Relaxed structures: WMo3S8

Biaxial strain was applied to WMo3S8 in the (0001) plane. Positive strain is tensile. The atoms and the rest of the lattice relaxed, so that the only stress is the imposed one.

WMo3S8 (P-6m2), -2% biaxial strain in the (0001) plane, relaxed in PBE+D3(BJ) (VASP):
{"group": "P-6m2", "cell": {"a": 3.086, "c": 24.333}, "sites": [["Mo", "1a", 0, 0, 0], ["Mo", "2h", "1/3", "2/3", 0.2497], ["S", "2g", 0, 0, 0.1845], ["S", "2g", 0, 0, 0.3149], ["S", "2h", "1/3", "2/3", 0.0652], ["S", "2h", "1/3", "2/3", 0.4343], ["W", "1b", 0, 0, 0.5]]}
